Relaxed structures: Ni3Cu3Sn2

Hydrostatic pressure was applied to Ni3Cu3Sn2. The atoms and the lattice relaxed at each pressure.

Ni3Cu3Sn2 (R3m), unstable to distortion according to a learned potential, relaxed in r2SCAN (VASP):
{"group": "R3m", "cell": {"a": 4.21, "c": 20.731}, "sites": [["Cu", "3a", 0, 0, 0.1232], ["Cu", "3a", 0, 0, 0.7492], ["Cu", "3a", 0, 0, 0.8753], ["Ni", "3a", 0, 0, 0.2486], ["Ni", "3a", 0, 0, 0.3761], ["Ni", "3a", 0, 0, 0.6267], ["Sn", "3a", 0, 0, 0.5027], ["Sn", "3a", 0, 0, 0.9982]]}

Ni3Cu3Sn2 (R3m), unstable to distortion according to a learned potential, relaxed in PBEsol (Quantum ESPRESSO):
{"group": "R3m", "cell": {"a": 4.192, "c": 20.64}, "sites": [["Cu", "3a", 0, 0, 0.1232], ["Cu", "3a", 0, 0, 0.7492], ["Cu", "3a", 0, 0, 0.8754], ["Ni", "3a", 0, 0, 0.2487], ["Ni", "3a", 0, 0, 0.376], ["Ni", "3a", 0, 0, 0.6267], ["Sn", "3a", 0, 0, 0.5026], ["Sn", "3a", 0, 0, 0.9982]]}

Ni3Cu3Sn2 (R3m), unstable to distortion according to a learned potential, relaxed in WC (SIESTA):
{"group": "R3m", "cell": {"a": 4.218, "c": 20.779}, "sites": [["Cu", "3a", 0, 0, 0.1229], ["Cu", "3a", 0, 0, 0.7492], ["Cu", "3a", 0, 0, 0.8752], ["Ni", "3a", 0, 0, 0.2486], ["Ni", "3a", 0, 0, 0.3765], ["Ni", "3a", 0, 0, 0.6269], ["Sn", "3a", 0, 0, 0.5027], ["Sn", "3a", 0, 0, 0.9981]]}

Ni3Cu3Sn2 (R3m), at 1.5 GPa, relaxed in r2SCAN (VASP):
{"group": "R3m", "cell": {"a": 4.197, "c": 20.662}, "sites": [["Cu", "3a", 0, 0, 0.1232], ["Cu", "3a", 0, 0, 0.7492], ["Cu", "3a", 0, 0, 0.8753], ["Ni", "3a", 0, 0, 0.2486], ["Ni", "3a", 0, 0, 0.3761], ["Ni", "3a", 0, 0, 0.6267], ["Sn", "3a", 0, 0, 0.5026], ["Sn", "3a", 0, 0, 0.9982]]}

Ni3Cu3Sn2 (R3m), at 1.5 GPa, relaxed in PBEsol (Quantum ESPRESSO):
{"group": "R3m", "cell": {"a": 4.179, "c": 20.571}, "sites": [["Cu", "3a", 0, 0, 0.1232], ["Cu", "3a", 0, 0, 0.7493], ["Cu", "3a", 0, 0, 0.8753], ["Ni", "3a", 0, 0, 0.2487], ["Ni", "3a", 0, 0, 0.376], ["Ni", "3a", 0, 0, 0.6267], ["Sn", "3a", 0, 0, 0.5025], ["Sn", "3a", 0, 0, 0.9983]]}

Ni3Cu3Sn2 (R3m), at 1.5 GPa, relaxed in WC (SIESTA):
{"group": "R3m", "cell": {"a": 4.205, "c": 20.709}, "sites": [["Cu", "3a", 0, 0, 0.1248], ["Cu", "3a", 0, 0, 0.2507], ["Cu", "3a", 0, 0, 0.8771], ["Ni", "3a", 0, 0, 0.373], ["Ni", "3a", 0, 0, 0.6238], ["Ni", "3a", 0, 0, 0.7513], ["Sn", "3a", 0, 0, 0.0019], ["Sn", "3a", 0, 0, 0.4974]]}

Ni3Cu3Sn2 (R3m), at 3 GPa, relaxed in r2SCAN (VASP):
{"group": "R3m", "cell": {"a": 4.185, "c": 20.6}, "sites": [["Cu", "3a", 0, 0, 0.1232], ["Cu", "3a", 0, 0, 0.7493], ["Cu", "3a", 0, 0, 0.8753], ["Ni", "3a", 0, 0, 0.2486], ["Ni", "3a", 0, 0, 0.3761], ["Ni", "3a", 0, 0, 0.6267], ["Sn", "3a", 0, 0, 0.5026], ["Sn", "3a", 0, 0, 0.9982]]}

Ni3Cu3Sn2 (R3m), at 3 GPa, relaxed in PBEsol (Quantum ESPRESSO):
{"group": "R3m", "cell": {"a": 4.166, "c": 20.504}, "sites": [["Cu", "3a", 0, 0, 0.1232], ["Cu", "3a", 0, 0, 0.7494], ["Cu", "3a", 0, 0, 0.8753], ["Ni", "3a", 0, 0, 0.2487], ["Ni", "3a", 0, 0, 0.376], ["Ni", "3a", 0, 0, 0.6267], ["Sn", "3a", 0, 0, 0.5025], ["Sn", "3a", 0, 0, 0.9983]]}

Ni3Cu3Sn2 (R3m), at 3 GPa, relaxed in WC (SIESTA):
{"group": "R3m", "cell": {"a": 4.193, "c": 20.647}, "sites": [["Cu", "3a", 0, 0, 0.1247], ["Cu", "3a", 0, 0, 0.2507], ["Cu", "3a", 0, 0, 0.877], ["Ni", "3a", 0, 0, 0.3731], ["Ni", "3a", 0, 0, 0.624], ["Ni", "3a", 0, 0, 0.7512], ["Sn", "3a", 0, 0, 0.0018], ["Sn", "3a", 0, 0, 0.4975]]}

Ni3Cu3Sn2 (R3m), at 4.5 GPa, relaxed in r2SCAN (VASP):
{"group": "R3m", "cell": {"a": 4.173, "c": 20.538}, "sites": [["Cu", "3a", 0, 0, 0.1232], ["Cu", "3a", 0, 0, 0.7494], ["Cu", "3a", 0, 0, 0.8753], ["Ni", "3a", 0, 0, 0.2486], ["Ni", "3a", 0, 0, 0.3761], ["Ni", "3a", 0, 0, 0.6267], ["Sn", "3a", 0, 0, 0.5026], ["Sn", "3a", 0, 0, 0.9982]]}

Ni3Cu3Sn2 (R3m), at 4.5 GPa, relaxed in PBEsol (Quantum ESPRESSO):
{"group": "R3m", "cell": {"a": 4.155, "c": 20.448}, "sites": [["Cu", "3a", 0, 0, 0.1232], ["Cu", "3a", 0, 0, 0.7495], ["Cu", "3a", 0, 0, 0.8753], ["Ni", "3a", 0, 0, 0.2487], ["Ni", "3a", 0, 0, 0.376], ["Ni", "3a", 0, 0, 0.6267], ["Sn", "3a", 0, 0, 0.5025], ["Sn", "3a", 0, 0, 0.9983]]}

Ni3Cu3Sn2 (R3m), at 4.5 GPa, relaxed in WC (SIESTA):
{"group": "R3m", "cell": {"a": 4.181, "c": 20.59}, "sites": [["Cu", "3a", 0, 0, 0.1247], ["Cu", "3a", 0, 0, 0.2506], ["Cu", "3a", 0, 0, 0.8769], ["Ni", "3a", 0, 0, 0.3733], ["Ni", "3a", 0, 0, 0.624], ["Ni", "3a", 0, 0, 0.7511], ["Sn", "3a", 0, 0, 0.0017], ["Sn", "3a", 0, 0, 0.4976]]}

Ni3Cu3Sn2 (R3m), at 6 GPa, relaxed in r2SCAN (VASP):
{"group": "R3m", "cell": {"a": 4.162, "c": 20.48}, "sites": [["Cu", "3a", 0, 0, 0.1232], ["Cu", "3a", 0, 0, 0.7494], ["Cu", "3a", 0, 0, 0.8752], ["Ni", "3a", 0, 0, 0.2486], ["Ni", "3a", 0, 0, 0.376], ["Ni", "3a", 0, 0, 0.6267], ["Sn", "3a", 0, 0, 0.5025], ["Sn", "3a", 0, 0, 0.9983]]}

Ni3Cu3Sn2 (R3m), at 6 GPa, relaxed in PBEsol (Quantum ESPRESSO):
{"group": "R3m", "cell": {"a": 4.145, "c": 20.394}, "sites": [["Cu", "3a", 0, 0, 0.1247], ["Cu", "3a", 0, 0, 0.2505], ["Cu", "3a", 0, 0, 0.8768], ["Ni", "3a", 0, 0, 0.3733], ["Ni", "3a", 0, 0, 0.6241], ["Ni", "3a", 0, 0, 0.7513], ["Sn", "3a", 0, 0, 0.0017], ["Sn", "3a", 0, 0, 0.4975]]}

Ni3Cu3Sn2 (R3m), at 6 GPa, relaxed in WC (SIESTA):
{"group": "R3m", "cell": {"a": 4.169, "c": 20.531}, "sites": [["Cu", "3a", 0, 0, 0.1232], ["Cu", "3a", 0, 0, 0.7495], ["Cu", "3a", 0, 0, 0.8753], ["Ni", "3a", 0, 0, 0.2488], ["Ni", "3a", 0, 0, 0.376], ["Ni", "3a", 0, 0, 0.6266], ["Sn", "3a", 0, 0, 0.5023], ["Sn", "3a", 0, 0, 0.9983]]}
